Relaxed structures: CuNb2O6

Films of CuNb2O6 with (100) faces were cut to different thicknesses. Each has the bulk's composition, and bare surfaces. Indices refer to the conventional cell of the ordered crystal (P-1). The in-plane lattice was held at the bulk's, and all atoms relaxed.

The (100) surface of CuNb2O6 (P-1), 3.6 Å film, spin-polarized, not the ground state, relaxed in HSE06:
9
Lattice="6.4894 0.0246 0 -1.9714 4.7538 0 0 0 15.2976" pbc="T T F"
O 1.618 3.44 6.434
O 5.918 0.16 6.826
Nb 4.238 0.322 7.412
O 1.985 0.461 7.646
Cu -1.287 3.682 7.649
O 3.901 2.173 7.652
Nb 1.648 2.312 7.885
O -0.031 2.475 8.472
O 2.297 3.949 8.864

The (100) surface of CuNb2O6 (P-1), 3.6 Å film, spin-polarized, not the ground state, relaxed in PBEsol:
9
Lattice="6.4258 0 0 -1.97 4.7507 0 0 0 15.2976" pbc="T T F"
O 1.595 3.43 6.421
O 5.895 0.138 6.821
Nb 4.201 0.311 7.424
O 1.971 0.433 7.625
Cu -1.288 3.679 7.649
O 3.848 2.173 7.673
Nb 1.618 2.295 7.874
O -0.076 2.469 8.477
O 2.254 3.927 8.876

The (100) surface of CuNb2O6 (P-1), 3.6 Å film, spin-polarized, not the ground state, relaxed in r2SCAN:
9
Lattice="6.4739 0.0003 0 -1.9845 4.75 0 0 0 15.2976" pbc="T T F"
O 1.586 3.433 6.428
O 5.941 0.149 6.809
Nb 4.249 0.311 7.404
O 3.885 2.168 7.609
Cu -1.298 3.678 7.649
O 1.978 0.438 7.689
Nb 1.614 2.296 7.894
O -0.079 2.458 8.489
O 2.292 3.923 8.869

The (100) surface of CuNb2O6 (P-1), 7.3 Å film, spin-polarized, not the ground state, relaxed in HSE06:
18
Lattice="6.4894 0.0246 0 -1.9714 4.7538 0 0 0 18.9403" pbc="T T F"
O 1.616 3.516 6.541
O 5.912 0.245 6.735
Nb 4.24 0.417 7.301
O 3.881 2.265 7.468
O 1.922 0.547 7.563
Cu -1.299 3.745 7.555
Nb 1.666 2.322 8.027
O -0.062 2.545 8.421
O 2.338 4.276 8.943
O 2.262 2.04 9.997
O 4.662 3.771 10.519
Nb 2.934 3.995 10.913
O 4.649 1.016 11.378
Cu -0.591 2.547 11.385
O 0.719 4.051 11.472
Nb 2.33 1.146 11.639
O 0.659 1.318 12.205
O 2.983 2.8 12.399

The (100) surface of CuNb2O6 (P-1), 7.3 Å film, spin-polarized, not the ground state, relaxed in PBEsol:
18
Lattice="6.4258 0 0 -1.97 4.7507 0 0 0 18.9403" pbc="T T F"
O 1.588 3.52 6.526
O 5.891 0.241 6.737
Nb 4.203 0.419 7.313
O 3.83 2.282 7.471
O 1.913 0.531 7.558
Cu -1.301 3.76 7.558
Nb 1.643 2.323 8.017
O -0.104 2.558 8.416
O 2.3 4.264 8.954
O 2.23 2.021 9.986
O 4.634 3.727 10.524
Nb 2.888 3.962 10.923
O 4.588 1.003 11.382
Cu -0.594 2.525 11.382
O 0.701 4.003 11.47
Nb 2.297 1.115 11.628
O 0.609 1.294 12.204
O 2.942 2.765 12.414

The (100) surface of CuNb2O6 (P-1), 7.3 Å film, spin-polarized, not the ground state, relaxed in r2SCAN:
18
Lattice="6.4739 0.0003 0 -1.9845 4.75 0 0 0 18.9403" pbc="T T F"
O 1.573 3.496 6.534
O 5.916 0.224 6.729
Nb 4.23 0.406 7.295
O 3.85 2.261 7.463
O 1.905 0.516 7.581
Cu -1.324 3.74 7.578
Nb 1.627 2.303 8.031
O -0.113 2.524 8.453
O 2.31 4.262 8.945
O 2.255 2.022 9.995
O 4.678 3.761 10.487
Nb 2.938 3.982 10.909
O 4.645 1.018 11.36
Cu -0.585 2.544 11.362
O 0.715 4.023 11.477
Nb 2.319 1.128 11.645
O 0.633 1.31 12.211
O 2.992 2.789 12.407

The (100) surface of CuNb2O6 (P-1), 10.9 Å film, spin-polarized, not the ground state, relaxed in HSE06:
27
Lattice="6.4894 0.0246 0 -1.9714 4.7538 0 0 0 22.583" pbc="T T F"
O 1.61 3.532 6.572
O 5.941 0.27 6.708
Nb 4.261 0.452 7.242
O 3.91 2.301 7.449
O 1.932 0.596 7.63
Cu -1.269 3.781 7.569
Nb 1.704 2.367 8.108
O -0.033 2.591 8.479
O 2.378 4.363 8.904
O 2.332 2.176 10.076
O 4.639 3.855 10.501
Nb 2.918 4.1 10.84
O 4.601 1.122 11.295
Cu -0.603 2.61 11.291
O 0.682 4.122 11.288
Nb 2.366 1.144 11.743
O 0.645 1.389 12.082
O 2.952 3.068 12.507
O 2.905 0.882 13.679
O 5.316 2.654 14.103
Nb 3.58 2.877 14.475
Cu 0.064 1.439 15.014
O 3.352 4.648 14.953
O 1.374 2.943 15.134
Nb 2.994 0.039 15.341
O 1.314 0.221 15.875
O 3.674 1.712 16.011

The (100) surface of CuNb2O6 (P-1), 10.9 Å film, spin-polarized, not the ground state, relaxed in PBEsol:
27
Lattice="6.4258 0 0 -1.97 4.7507 0 0 0 22.583" pbc="T T F"
O 1.574 3.53 6.556
O 5.915 0.263 6.717
Nb 4.213 0.454 7.246
O 3.852 2.319 7.452
O 1.917 0.581 7.627
Cu -1.276 3.794 7.574
Nb 1.68 2.369 8.102
O -0.076 2.606 8.476
O 2.336 4.361 8.913
O 2.3 2.162 10.066
O 4.61 3.823 10.506
Nb 2.871 4.083 10.846
O 4.545 1.127 11.298
Cu -0.607 2.606 11.291
O 0.667 4.086 11.285
Nb 2.341 1.129 11.737
O 0.602 1.39 12.077
O 2.912 3.05 12.517
O 2.876 0.852 13.67
O 5.288 2.606 14.107
Nb 3.532 2.844 14.481
Cu 0.062 1.419 15.009
O 3.295 4.632 14.956
O 1.36 2.894 15.131
Nb 2.969 0.008 15.337
O 1.268 0.199 15.866
O 3.638 1.682 16.027

The (100) surface of CuNb2O6 (P-1), 10.9 Å film, spin-polarized, not the ground state, relaxed in r2SCAN:
27
Lattice="6.4739 0.0003 0 -1.9845 4.75 0 0 0 22.583" pbc="T T F"
O 1.555 3.506 6.565
O 5.933 0.245 6.704
Nb 4.237 0.436 7.234
O 3.866 2.293 7.446
O 1.902 0.561 7.649
Cu -1.307 3.77 7.591
Nb 1.654 2.344 8.113
O -0.095 2.564 8.506
O 2.339 4.347 8.907
O 2.307 2.154 10.075
O 4.642 3.837 10.473
Nb 2.909 4.09 10.838
O 4.585 1.124 11.294
Cu -0.611 2.606 11.291
O 0.666 4.088 11.289
Nb 2.342 1.123 11.745
O 0.61 1.376 12.11
O 2.945 3.059 12.508
O 2.913 0.865 13.676
O 5.347 2.648 14.077
Nb 3.597 2.869 14.47
O 3.349 4.652 14.934
Cu 0.085 1.442 14.992
O 1.386 2.92 15.137
Nb 2.999 0.026 15.348
O 1.303 0.218 15.879
O 3.697 1.707 16.018

The (100) surface of CuNb2O6 (P-1), 14.6 Å film, spin-polarized, not the ground state, relaxed in HSE06:
36
Lattice="6.4894 0.0246 0 -1.9714 4.7538 0 0 0 26.2256" pbc="T T F"
O 1.603 3.531 6.587
O 5.944 0.272 6.704
Nb 4.26 0.457 7.223
O 3.913 2.306 7.449
Cu -1.265 3.786 7.581
O 1.93 0.606 7.655
Nb 1.712 2.374 8.141
O -0.027 2.6 8.503
O 2.385 4.388 8.895
O 2.346 2.216 10.105
O 4.669 3.907 10.488
Nb 2.945 4.158 10.806
O 4.636 1.177 11.285
Cu -0.564 2.66 11.29
O 0.708 4.181 11.326
Nb 2.412 1.195 11.814
O 0.682 1.447 12.123
O 2.986 3.156 12.487
O 2.982 1.016 13.738
O 5.286 2.726 14.103
Nb 3.556 2.978 14.412
Cu 0.043 1.487 14.936
O 1.332 2.996 14.94
O 3.288 4.745 14.9
Nb 3.023 0.015 15.419
O 1.299 0.266 15.737
O 3.622 1.956 16.121
O 1.612 4.539 17.33
O -0.495 1.548 17.722
Nb 4.256 1.799 18.084
Cu 0.743 0.362 18.645
O 4.038 3.567 18.571
O 2.055 1.866 18.776
Nb 1.708 3.715 19.002
O 0.024 3.901 19.522
O 4.365 0.641 19.638

The (100) surface of CuNb2O6 (P-1), 14.6 Å film, spin-polarized, not the ground state, relaxed in PBEsol:
36
Lattice="6.4258 0 0 -1.97 4.7507 0 0 0 26.2256" pbc="T T F"
O 1.569 3.536 6.567
O 5.918 0.272 6.711
Nb 4.212 0.468 7.22
O 3.856 2.333 7.448
O 1.917 0.599 7.647
Cu -1.27 3.808 7.581
Nb 1.691 2.384 8.133
O -0.067 2.626 8.494
O 2.344 4.396 8.898
O 2.316 2.212 10.093
O 4.64 3.884 10.493
Nb 2.896 4.149 10.806
O 4.577 1.19 11.286
Cu -0.568 2.665 11.282
O 0.694 4.155 11.316
Nb 2.391 1.188 11.809
O 0.641 1.461 12.106
O 2.95 3.15 12.496
O 2.944 0.99 13.73
O 5.253 2.68 14.119
Nb 3.503 2.953 14.417
Cu 0.036 1.475 14.944
O 1.316 2.951 14.94
O 3.23 4.737 14.909
Nb 1.027 4.742 15.42
O 1.254 0.257 15.732
O 3.578 1.929 16.132
O 1.58 4.495 17.328
O -0.465 1.514 17.731
Nb 4.203 1.756 18.092
Cu 0.738 0.333 18.644
O 3.977 3.541 18.578
O 2.038 1.807 18.777
Nb 1.682 3.673 19.005
O -0.025 3.868 19.514
O 4.325 0.604 19.658

The (100) surface of CuNb2O6 (P-1), 14.6 Å film, spin-polarized, not the ground state, relaxed in r2SCAN:
36
Lattice="6.4739 0.0003 0 -1.9845 4.75 0 0 0 26.2256" pbc="T T F"
O 1.536 3.492 6.58
O 5.923 0.235 6.705
Nb 4.221 0.431 7.214
O 3.858 2.288 7.448
Cu -1.315 3.765 7.605
O 1.889 0.56 7.672
Nb 1.651 2.34 8.148
O -0.1 2.565 8.531
O 2.33 4.364 8.896
O 2.311 2.188 10.105
O 4.66 3.885 10.458
Nb 2.924 4.142 10.801
O 4.607 1.174 11.282
Cu -0.585 2.652 11.287
O 0.68 4.144 11.327
Nb 2.377 1.17 11.817
O 0.635 1.43 12.144
O 2.968 3.144 12.487
O 2.97 0.996 13.739
O 5.303 2.711 14.081
Nb 3.561 2.971 14.408
Cu 0.05 1.488 14.939
O 1.331 2.966 14.943
O 3.274 4.747 14.898
Nb 1.03 4.748 15.425
O 1.278 0.255 15.767
O 3.627 1.953 16.121
O 1.624 4.526 17.329
O -0.436 1.575 17.695
Nb 4.287 1.8 18.078
Cu 0.779 0.375 18.621
O 4.049 3.58 18.554
O 2.08 1.852 18.778
Nb 1.717 3.709 19.012
O 0.015 3.905 19.521
O 4.402 0.648 19.646
